Relaxed structures: Ta3FeS6

In Ta3FeS6, one Fe atom in 4 was replaced by Mn, Co or Ru. All runs used one cell of 40 atoms, in which the atoms and the lattice relaxed.

Ta3FeS6 (P6322), spin-polarized, relaxed in PBEsol:
{"group": "P6_322", "cell": {"a": 5.662, "c": 11.436}, "sites": [["Fe", "2d", "1/3", "2/3", 0.75], ["S", "12i", 0.0038, 0.3355, 0.8623], ["Ta", "2a", 0, 0, 0], ["Ta", "4f", "1/3", "2/3", 0.004]]}

Mn substituting for Fe in Ta3FeS6 (P6322), 1 in 4, spin-polarized, relaxed in PBEsol:
{"group": "P312", "cell": {"a": 5.677, "c": 23.302}, "sites": [["Fe", "1d", "1/3", "2/3", 0.5], ["Fe", "2i", "2/3", "1/3", 0.2548], ["Mn", "1c", "1/3", "2/3", 0], ["S", "6l", 0.0042, 0.3359, 0.5551], ["S", "6l", 0.3302, 0.0015, 0.0652], ["S", "6l", 0.3356, 0.0043, 0.69], ["S", "6l", 0.3361, 0.0025, 0.1999], ["Ta", "2g", 0, 0, 0.134], ["Ta", "2g", 0, 0, 0.3775], ["Ta", "2h", "1/3", "2/3", 0.1341], ["Ta", "2h", "1/3", "2/3", 0.3754], ["Ta", "2i", "2/3", "1/3", 0.1315], ["Ta", "2i", "2/3", "1/3", 0.3795]]}

Mn substituting for Fe in Ta3FeS6 (P6322), 1 in 4, spin-polarized, relaxed in r2SCAN (doubtful):
{"group": "P312", "cell": {"a": 5.777, "c": 24.695}, "sites": [["Fe", "1d", "1/3", "2/3", 0.5], ["Fe", "2i", "2/3", "1/3", 0.2519], ["Mn", "1c", "1/3", "2/3", 0], ["S", "6l", 0.0005, 0.3325, 0.6872], ["S", "6l", 0.0011, 0.3328, 0.1917], ["S", "6l", 0.3324, 0.002, 0.0654], ["S", "6l", 0.3325, 0.0004, 0.5608], ["Ta", "2g", 0, 0, 0.1288], ["Ta", "2g", 0, 0, 0.376], ["Ta", "2h", "1/3", "2/3", 0.1293], ["Ta", "2h", "1/3", "2/3", 0.3752], ["Ta", "2i", "2/3", "1/3", 0.128], ["Ta", "2i", "2/3", "1/3", 0.3767]]}

Co substituting for Fe in Ta3FeS6 (P6322), 1 in 4, spin-polarized, relaxed in PBEsol:
{"group": "P312", "cell": {"a": 5.662, "c": 22.9}, "sites": [["Co", "1c", "1/3", "2/3", 0], ["Fe", "1d", "1/3", "2/3", 0.5], ["Fe", "2i", "2/3", "1/3", 0.2501], ["S", "6l", 0.0022, 0.3337, 0.0567], ["S", "6l", 0.0039, 0.3356, 0.5561], ["S", "6l", 0.3354, 0.0031, 0.1944], ["S", "6l", 0.3356, 0.004, 0.6937], ["Ta", "2g", 0, 0, 0.1257], ["Ta", "2g", 0, 0, 0.3751], ["Ta", "2h", "1/3", "2/3", 0.1276], ["Ta", "2h", "1/3", "2/3", 0.3731], ["Ta", "2i", "2/3", "1/3", 0.1236], ["Ta", "2i", "2/3", "1/3", 0.3772]]}

Ru substituting for Fe in Ta3FeS6 (P6322), 1 in 4, spin-polarized, relaxed in PBEsol:
{"group": "P312", "cell": {"a": 5.669, "c": 23.067}, "sites": [["Fe", "1d", "1/3", "2/3", 0.5], ["Fe", "2i", "2/3", "1/3", 0.2522], ["Ru", "1c", "1/3", "2/3", 0], ["S", "6l", 0.0039, 0.3356, 0.5556], ["S", "6l", 0.3317, 0.0016, 0.0602], ["S", "6l", 0.3355, 0.0027, 0.1967], ["S", "6l", 0.3357, 0.004, 0.6921], ["Ta", "2g", 0, 0, 0.1288], ["Ta", "2g", 0, 0, 0.3761], ["Ta", "2h", "1/3", "2/3", 0.1298], ["Ta", "2h", "1/3", "2/3", 0.3742], ["Ta", "2i", "2/3", "1/3", 0.1268], ["Ta", "2i", "2/3", "1/3", 0.3782]]}

Ru substituting for Fe in Ta3FeS6 (P6322), 1 in 4, spin-polarized, relaxed in r2SCAN (doubtful):
{"group": "P312", "cell": {"a": 5.768, "c": 24.401}, "sites": [["Fe", "1d", "1/3", "2/3", 0.5], ["Fe", "2i", "2/3", "1/3", 0.2495], ["Ru", "1c", "1/3", "2/3", 0], ["S", "6l", 0.0002, 0.3324, 0.5615], ["S", "6l", 0.0006, 0.3332, 0.058], ["S", "6l", 0.3326, 0.0002, 0.6896], ["S", "6l", 0.3326, 0.0017, 0.1859], ["Ta", "2g", 0, 0, 0.1211], ["Ta", "2g", 0, 0, 0.3745], ["Ta", "2h", "1/3", "2/3", 0.1228], ["Ta", "2h", "1/3", "2/3", 0.3736], ["Ta", "2i", "2/3", "1/3", 0.1202], ["Ta", "2i", "2/3", "1/3", 0.3755]]}
